Relaxed structures: MgPb2TeO6

Biaxial strain was applied to MgPb2TeO6 in the (001) plane. Positive strain is tensile. The atoms and the rest of the lattice relaxed, so that the only stress is the imposed one.

MgPb2TeO6 (Fm-3m), unstable to distortion according to a learned potential, relaxed in r2SCAN:
{"group": "Fm-3m", "cell": {"a": 7.985}, "sites": [["Mg", "4a", 0, 0, 0], ["O", "24e", 0, 0, 0.2595], ["Pb", "8c", 0.25, 0.25, 0.25], ["Te", "4b", 0, 0, 0.5]]}

MgPb2TeO6 (Fm-3m), unstable to distortion according to a learned potential, relaxed in PBEsol:
{"group": "Fm-3m", "cell": {"a": 7.973}, "sites": [["Mg", "4a", 0, 0, 0], ["O", "24e", 0, 0, 0.2583], ["Pb", "8c", 0.25, 0.25, 0.25], ["Te", "4b", 0, 0, 0.5]]}

MgPb2TeO6 (Fm-3m), -0.75% biaxial strain in the (001) plane, relaxed in r2SCAN:
{"group": "I4/mmm", "cell": {"a": 5.604, "c": 8.038}, "sites": [["Mg", "2a", 0, 0, 0], ["O", "4e", 0, 0, 0.2605], ["O", "8h", 0.2415, 0.2415, 0.5], ["Pb", "4d", 0, 0.5, 0.25], ["Te", "2b", 0, 0, 0.5]]}

MgPb2TeO6 (Fm-3m), -0.75% biaxial strain in the (001) plane, relaxed in PBEsol:
{"group": "I4/mmm", "cell": {"a": 5.595, "c": 8.023}, "sites": [["Mg", "2a", 0, 0, 0], ["O", "4e", 0, 0, 0.2593], ["O", "8h", 0.2426, 0.2426, 0.5], ["Pb", "4d", 0, 0.5, 0.25], ["Te", "2b", 0, 0, 0.5]]}

MgPb2TeO6 (Fm-3m), +0.75% biaxial strain in the (001) plane, relaxed in r2SCAN:
{"group": "I4/mmm", "cell": {"a": 5.689, "c": 7.936}, "sites": [["Mg", "2a", 0, 0, 0], ["O", "4e", 0, 0, 0.2585], ["O", "8h", 0.2395, 0.2395, 0.5], ["Pb", "4d", 0, 0.5, 0.25], ["Te", "2b", 0, 0, 0.5]]}

MgPb2TeO6 (Fm-3m), +0.75% biaxial strain in the (001) plane, relaxed in PBEsol:
{"group": "I4/mmm", "cell": {"a": 5.68, "c": 7.926}, "sites": [["Mg", "2a", 0, 0, 0], ["O", "4e", 0, 0, 0.2574], ["O", "8h", 0.2407, 0.2407, 0.5], ["Pb", "4d", 0, 0.5, 0.25], ["Te", "2b", 0, 0, 0.5]]}

MgPb2TeO6 (Fm-3m), +1.5% biaxial strain in the (001) plane, relaxed in r2SCAN:
{"group": "I4/mmm", "cell": {"a": 5.731, "c": 7.89}, "sites": [["Mg", "2a", 0, 0, 0], ["O", "4e", 0, 0, 0.2576], ["O", "8h", 0.2385, 0.2385, 0.5], ["Pb", "4d", 0, 0.5, 0.25], ["Te", "2b", 0, 0, 0.5]]}

MgPb2TeO6 (Fm-3m), +1.5% biaxial strain in the (001) plane, relaxed in PBEsol:
{"group": "I4/mmm", "cell": {"a": 5.722, "c": 7.882}, "sites": [["Mg", "2a", 0, 0, 0], ["O", "4e", 0, 0, 0.2566], ["O", "8h", 0.2397, 0.2397, 0.5], ["Pb", "4d", 0, 0.5, 0.25], ["Te", "2b", 0, 0, 0.5]]}

MgPb2TeO6 (Fm-3m), +1.5% biaxial strain in the (001) plane, other dimensions held, relaxed in r2SCAN:
{"group": "I4/mmm", "cell": {"a": 5.731, "c": 7.985}, "sites": [["Mg", "2a", 0, 0, 0], ["O", "4e", 0, 0, 0.2591], ["O", "8h", 0.2386, 0.2386, 0.5], ["Pb", "4d", 0, 0.5, 0.25], ["Te", "2b", 0, 0, 0.5]]}

MgPb2TeO6 (Fm-3m), +1.5% biaxial strain in the (001) plane, other dimensions held, relaxed in PBEsol:
{"group": "I4/mmm", "cell": {"a": 5.722, "c": 7.973}, "sites": [["Mg", "2a", 0, 0, 0], ["O", "4e", 0, 0, 0.258], ["O", "8h", 0.2399, 0.2399, 0.5], ["Pb", "4d", 0, 0.5, 0.25], ["Te", "2b", 0, 0, 0.5]]}
